VHfCN (R3m)

The starting structure is that of VTiCN (R3m), with Ti replaced by Hf.

Method
VASP relaxed the cell in PBEsol, with PBE PAW potentials (C, N, V_sv, Hf_pv), a 520 eV cutoff, Gaussian smearing of 0.1 eV. A copy was also relaxed with the machine-learned potential SevenNet-l3i5.

Computing times, on virtual CPUs of a shared server
Method | k-points | One run
PBEsol (VASP) | 15×15×15 | 2.9 min on 1 CPU
r2SCAN (VASP) | 15×15×15 | 2.8 min on 4 CPUs
SevenNet-l3i5 | n/a | under 1 s on 1 CPU
One run is the wall time to compute the 4-atom cell from scratch, at fixed geometry with those k-points, plus any analysis of its bands, orbitals and charges, which differs between methods.

A machine-learned potential finds that this structure, once disturbed, distorts and gains at least 6 meV per atom. The density of states is a broadened average over interpolated bands, and can be 20% or more from the value at the Fermi level itself. The formation energy's elemental references include diamond-cubic C. The Fermi velocity is from interpolated bands, which at times puts it 10 to 20% too low.

Structure
The crystal is trigonal (R3m). Its primitive cell in POSCAR format:
VHfCN
1.0
3.0761 0 0
1.5381 2.664 0
0 -1.776 4.9779
C N V Hf
1 1 1 1
Direct
0.993 0.0139 0.0209
0.5049 0.9903 0.4854
0.2526 0.4949 0.2423
0.7495 0.5009 0.7514

Stability
At 0 K, SevenNet-l3i5 finds no imaginary vibration in a supercell of 32 atoms.

Properties
Formation energy (eV/atom): PBEsol gives −1.146, SevenNet-l3i5 gives −1.079
Volume per atom (Å³): PBEsol gives 10.20, SevenNet-l3i5 gives 10.46
Bulk modulus (GPa): SevenNet-l3i5 gives 309
Density of states at E_F (states/eV per atom): PBEsol gives 0.44
Mean Fermi velocity (10⁵ m/s): PBEsol gives 4.1

It has no band gap in PBEsol, and the states at the Fermi level are mainly V d.